Relaxed structures: SrAl2ZrO6

Hydrostatic pressure was applied to SrAl2ZrO6. The atoms and the lattice relaxed at each pressure.

SrAl2ZrO6 (Imm2), at 1.5 GPa, relaxed in PBE (VASP):
{"group": "Imm2", "cell": {"a": 5.348, "b": 7.489, "c": 5.259}, "sites": [["Al", "4d", 0, 0.2431, 0.4995], ["O", "2a", 0, 0, 0.4367], ["O", "2b", 0, 0.5, 0.6357], ["O", "8e", 0.2265, 0.3043, 0.2248], ["Sr", "2a", 0, 0, 0.9948], ["Zr", "2b", 0, 0.5, 0.0345]]}

SrAl2ZrO6 (Imm2), at 3 GPa, relaxed in PBE (VASP):
{"group": "Imm2", "cell": {"a": 5.33, "b": 7.463, "c": 5.249}, "sites": [["Al", "4d", 0, 0.2435, 0.4997], ["O", "2a", 0, 0, 0.437], ["O", "2b", 0, 0.5, 0.6344], ["O", "8e", 0.2267, 0.3039, 0.2251], ["Sr", "2a", 0, 0, 0.9951], ["Zr", "2b", 0, 0.5, 0.0339]]}

SrAl2ZrO6 (Imm2), at 6 GPa, relaxed in PBE (VASP):
{"group": "Imm2", "cell": {"a": 5.298, "b": 7.414, "c": 5.23}, "sites": [["Al", "4d", 0, 0.2443, 0.4999], ["O", "2a", 0, 0, 0.4375], ["O", "2b", 0, 0.5, 0.6322], ["O", "8e", 0.2271, 0.3033, 0.2255], ["Sr", "2a", 0, 0, 0.9956], ["Zr", "2b", 0, 0.5, 0.0328]]}
